Relaxed structures: Al2PSb

In Al2PSb, every Sb atom was replaced by As or Bi. Each began in the structure of Al2PSb, and the atoms and the lattice relaxed within its symmetry.

Al2PBi (Pmc21), relaxed in PBEsol:
{"group": "Pmc2_1", "cell": {"a": 4.144, "b": 7.212, "c": 6.821}, "sites": [["Al", "2a", 0, 0.3018, 0.0246], ["Al", "2b", 0.5, 0.1423, 0.4746], ["Bi", "2a", 0, 0.3322, 0.6263], ["P", "2b", 0.5, 0.1553, 0.1244]]}

Al2PAs (Pmc21), held on the lattice of Al2PSb, relaxed in r2SCAN:
{"group": "Pmc2_1", "cell": {"a": 4.1, "b": 7.117, "c": 6.754}, "sites": [["Al", "2a", 0, 0.3263, 0.0055], ["Al", "2b", 0.5, 0.16, 0.4943], ["As", "2a", 0, 0.3317, 0.6249], ["P", "2b", 0.5, 0.1643, 0.1251]]}

Al2PAs (Pmc21), held on the lattice of Al2PSb, relaxed in PBEsol:
{"group": "Pmc2_1", "cell": {"a": 4.092, "b": 7.096, "c": 6.729}, "sites": [["Al", "2a", 0, 0.326, 0.006], ["Al", "2b", 0.5, 0.1597, 0.494], ["As", "2a", 0, 0.3316, 0.6248], ["P", "2b", 0.5, 0.1643, 0.1251]]}
